Crystal record: La3Rh4Si4 (Immm)

La3Rh4Si4 was derived from La3Rh4Ge4 (Immm) by replacing Ge by Si.

Method
VASP relaxed the cell in r2SCAN, with PBE PAW potentials (Si, Rh_pv, La), a 500 eV cutoff, Gaussian smearing of 0.1 eV. A copy was also relaxed with PBEsol (Quantum ESPRESSO), the machine-learned potential PET-OMAD-S and BEEF-vdW (VASP).

Computing times, on virtual CPUs of a shared Intel Xeon server
Method | k-points | One run
r2SCAN (VASP) | 7×7×7 | not given
PBEsol (Quantum ESPRESSO) | 7×7×7 | 6.3 min on 16 CPUs
BEEF-vdW (VASP) | 7×7×7 | not given
PET-OMAD-S | n/a | under 1 s on 1 CPU
One run is the wall time to compute the 11-atom cell from scratch, at fixed geometry with those k-points, plus any analysis of its bands, orbitals and charges, which differs between methods.

BEEF-vdW is a GGA with nonlocal correlation for dispersion forces, fitted with surface chemistry in mind. The density of states is a broadened average over interpolated bands, and can be 20% or more from the value at the Fermi level itself.

Properties
Property | Method and value
Formation energy (eV/atom) | r2SCAN gives −1.088, PBEsol gives −1.030, PET-OMAD-S gives −1.038, BEEF-vdW gives −1.006
Volume per atom (Å³) | r2SCAN gives 19.59, PBEsol gives 19.07, PET-OMAD-S gives 18.94, BEEF-vdW gives 19.89
Bulk modulus (GPa) | PET-OMAD-S gives 123
Density of states within 0.4 eV of E_F (states/eV per atom) | r2SCAN gives 0.54, PBEsol gives 0.58, BEEF-vdW gives 0.59

It has no band gap in r2SCAN, and the states at the Fermi level are mainly Rh d and La d.

Stability
At 0 K, PET-OMAD-S finds no imaginary vibration in a supercell of 44 atoms.

Structure
The crystal is orthorhombic (Immm). Its primitive cell in extended XYZ format, in Å:
11
Lattice="-4.1947 0 0 0 4.1524 0 2.0974 -2.0762 -12.3735" pbc="T T T"
Si -2.097 2.076 -1.201
Si 0 0 -11.173
Si 0 2.076 -7.413
Si -2.097 0 -4.96
Rh -2.097 2.076 -6.202
Rh 0 0 -6.171
Rh 0 2.076 -9.876
Rh -2.097 0 -2.498
La 0 0 0
La 0 2.076 -3.565
La -2.097 0 -8.808